Relaxed structures: PtCu3

Films of PtCu3 with (0001) faces were cut to different thicknesses. Each has the bulk's composition, and bare surfaces. The in-plane lattice was held at the bulk's, and all atoms relaxed.

PtCu3 (P63/mmc), relaxed in r2SCAN:
{"group": "P6_3/mmc", "cell": {"a": 5.22, "c": 4.237}, "sites": [["Cu", "6h", 0.1636, 0.3273, 0.75], ["Pt", "2c", "1/3", "2/3", 0.25]]}

PtCu3 (P63/mmc), relaxed in PBEsol:
{"group": "P6_3/mmc", "cell": {"a": 5.195, "c": 4.22}, "sites": [["Cu", "6h", 0.1638, 0.3277, 0.75], ["Pt", "2c", "1/3", "2/3", 0.25]]}

PtCu3 (P63/mmc), relaxed in r2SCAN+SOC:
{"group": "P6_3/mmc", "cell": {"a": 5.217, "c": 4.237}, "sites": [["Cu", "6h", 0.1638, 0.3277, 0.75], ["Pt", "2c", "1/3", "2/3", 0.25]]}

The (0001) surface of PtCu3 (P63/mmc), 4.2 Å film, relaxed in r2SCAN:
8
Lattice="5.2201 0 0 -2.61 4.5207 0 0 0 15.1105" pbc="T T F"
Cu 1.27 0.733 6.491
Cu 3.95 0.733 6.491
Cu 2.61 3.054 6.491
Pt 0 3.014 6.567
Pt 2.61 1.507 8.544
Cu 0 1.466 8.619
Cu -1.34 3.787 8.619
Cu 1.34 3.787 8.619

The (0001) surface of PtCu3 (P63/mmc), 4.2 Å film, relaxed in PBEsol:
8
Lattice="5.1948 0 0 -2.5974 4.4988 0 0 0 15.1105" pbc="T T F"
Cu 1.265 0.73 6.492
Cu 3.93 0.73 6.492
Cu 2.597 3.038 6.492
Pt 0 2.999 6.575
Pt 2.597 1.5 8.536
Cu 0 1.46 8.619
Cu -1.333 3.769 8.619
Cu 1.333 3.769 8.619

The (0001) surface of PtCu3 (P63/mmc), 4.2 Å film, relaxed in r2SCAN+SOC:
8
Lattice="5.2168 0 0 -2.6084 4.5179 0 0 0 15.1105" pbc="T T F"
Cu 1.27 0.733 6.492
Cu 3.947 0.733 6.492
Cu 2.608 3.051 6.492
Pt 0 3.012 6.568
Pt 2.608 1.506 8.542
Cu 0 1.466 8.618
Cu -1.338 3.785 8.618
Cu 1.338 3.785 8.618

The (0001) surface of PtCu3 (P63/mmc), 6.3 Å film, relaxed in r2SCAN:
12
Lattice="5.2201 0 0 -2.61 4.5207 0 0 0 17.221" pbc="T T F"
Cu 1.28 0.739 6.51
Cu 3.94 0.739 6.51
Pt 0 3.014 6.517
Cu 2.61 3.043 6.51
Cu 0 1.484 8.611
Pt 2.61 1.507 8.611
Cu -1.325 3.779 8.611
Cu 1.325 3.779 8.611
Cu 1.28 0.739 10.711
Cu 3.94 0.739 10.711
Pt 0 3.014 10.704
Cu 2.61 3.043 10.711

The (0001) surface of PtCu3 (P63/mmc), 6.3 Å film, relaxed in PBEsol:
12
Lattice="5.1948 0 0 -2.5974 4.4988 0 0 0 17.221" pbc="T T F"
Cu 1.275 0.736 6.515
Cu 3.92 0.736 6.515
Pt 0 2.999 6.528
Cu 2.597 3.026 6.515
Cu 0 1.477 8.611
Pt 2.597 1.5 8.611
Cu -1.318 3.76 8.611
Cu 1.318 3.76 8.611
Cu 1.275 0.736 10.706
Cu 3.92 0.736 10.706
Pt 0 2.999 10.693
Cu 2.597 3.026 10.706

The (0001) surface of PtCu3 (P63/mmc), 6.3 Å film, relaxed in r2SCAN+SOC:
12
Lattice="5.2168 0 0 -2.6084 4.5179 0 0 0 17.221" pbc="T T F"
Cu 1.28 0.739 6.509
Cu 3.937 0.739 6.509
Pt 0 3.012 6.518
Cu 2.608 3.04 6.509
Cu 0 1.484 8.611
Pt 2.608 1.506 8.611
Cu -1.323 3.776 8.611
Cu 1.323 3.776 8.611
Cu 1.28 0.739 10.712
Cu 3.937 0.739 10.712
Pt 0 3.012 10.703
Cu 2.608 3.04 10.712

The (0001) surface of PtCu3 (P63/mmc), 8.4 Å film, relaxed in r2SCAN:
16
Lattice="5.2201 0 0 -2.61 4.5207 0 0 0 19.3315" pbc="T T F"
Cu 1.277 0.738 6.496
Cu 3.943 0.738 6.496
Pt 0 3.014 6.519
Cu 2.61 3.046 6.496
Cu 0 1.482 8.613
Pt 2.61 1.507 8.595
Cu -1.327 3.78 8.613
Cu 1.327 3.78 8.613
Cu 1.283 0.741 10.718
Cu 3.937 0.741 10.718
Pt 0 3.014 10.736
Cu 2.61 3.039 10.718
Cu 0 1.475 12.835
Pt 2.61 1.507 12.812
Cu -1.333 3.783 12.835
Cu 1.333 3.783 12.835

The (0001) surface of PtCu3 (P63/mmc), 8.4 Å film, relaxed in PBEsol:
16
Lattice="5.1948 0 0 -2.5974 4.4988 0 0 0 19.3315" pbc="T T F"
Cu 1.273 0.735 6.508
Cu 3.922 0.735 6.508
Pt 0 2.999 6.534
Cu 2.597 3.029 6.508
Cu 0 1.476 8.618
Pt 2.597 1.5 8.6
Cu -1.319 3.761 8.618
Cu 1.319 3.761 8.618
Cu 1.278 0.738 10.714
Cu 3.916 0.738 10.714
Pt 0 2.999 10.732
Cu 2.597 3.023 10.714
Cu 0 1.47 12.824
Pt 2.597 1.5 12.797
Cu -1.325 3.764 12.824
Cu 1.325 3.764 12.824

The (0001) surface of PtCu3 (P63/mmc), 8.4 Å film, relaxed in r2SCAN+SOC:
16
Lattice="5.2168 0 0 -2.6084 4.5179 0 0 0 19.3315" pbc="T T F"
Cu 1.277 0.737 6.497
Cu 3.94 0.737 6.497
Pt 0 3.012 6.52
Cu 2.608 3.044 6.497
Cu 0 1.484 8.614
Pt 2.608 1.506 8.592
Cu -1.324 3.776 8.614
Cu 1.324 3.776 8.614
Cu 1.285 0.742 10.717
Cu 3.932 0.742 10.717
Pt 0 3.012 10.739
Cu 2.608 3.034 10.717
Cu 0 1.474 12.834
Pt 2.608 1.506 12.811
Cu -1.332 3.781 12.834
Cu 1.332 3.781 12.834

The (0001) surface of PtCu3 (P63/mmc), 10.6 Å film, relaxed in r2SCAN:
20
Lattice="5.2201 0 0 -2.61 4.5207 0 0 0 21.442" pbc="T T F"
Cu 1.279 0.738 6.491
Cu 3.941 0.738 6.491
Pt 0 3.014 6.514
Cu 2.61 3.044 6.491
Cu 0 1.479 8.602
Pt 2.61 1.507 8.6
Cu -1.329 3.781 8.602
Cu 1.329 3.781 8.602
Cu 1.281 0.739 10.721
Cu 3.939 0.739 10.721
Pt 0 3.014 10.721
Cu 2.61 3.042 10.721
Cu 0 1.479 12.84
Pt 2.61 1.507 12.842
Cu -1.329 3.781 12.84
Cu 1.329 3.781 12.84
Pt 0 3.014 14.928
Cu 1.279 0.738 14.951
Cu 3.941 0.738 14.951
Cu 2.61 3.044 14.951

The (0001) surface of PtCu3 (P63/mmc), 10.6 Å film, relaxed in PBEsol:
20
Lattice="5.1948 0 0 -2.5974 4.4988 0 0 0 21.442" pbc="T T F"
Cu 1.274 0.736 6.508
Cu 3.921 0.736 6.508
Pt 0 2.999 6.536
Cu 2.597 3.028 6.508
Cu 0 1.473 8.612
Pt 2.597 1.5 8.609
Cu -1.322 3.762 8.612
Cu 1.322 3.762 8.612
Cu 1.276 0.737 10.721
Cu 3.919 0.737 10.721
Pt 0 2.999 10.721
Cu 2.597 3.025 10.721
Cu 0 1.473 12.83
Pt 2.597 1.5 12.833
Cu -1.322 3.762 12.83
Cu 1.322 3.762 12.83
Cu 1.274 0.736 14.934
Cu 3.921 0.736 14.934
Pt 0 2.999 14.906
Cu 2.597 3.028 14.934

The (0001) surface of PtCu3 (P63/mmc), 10.6 Å film, relaxed in r2SCAN+SOC:
20
Lattice="5.2168 0 0 -2.6084 4.5179 0 0 0 21.442" pbc="T T F"
Cu 1.279 0.738 6.493
Cu 3.938 0.738 6.493
Pt 0 3.012 6.515
Cu 2.608 3.042 6.493
Cu 0 1.48 8.603
Pt 2.608 1.506 8.599
Cu -1.326 3.778 8.603
Cu 1.326 3.778 8.603
Cu 1.282 0.74 10.721
Cu 3.935 0.74 10.721
Pt 0 3.012 10.721
Cu 2.608 3.038 10.721
Cu 0 1.48 12.839
Pt 2.608 1.506 12.843
Cu -1.326 3.778 12.839
Cu 1.326 3.778 12.839
Cu 1.279 0.738 14.949
Cu 3.938 0.738 14.949
Pt 0 3.012 14.927
Cu 2.608 3.042 14.949
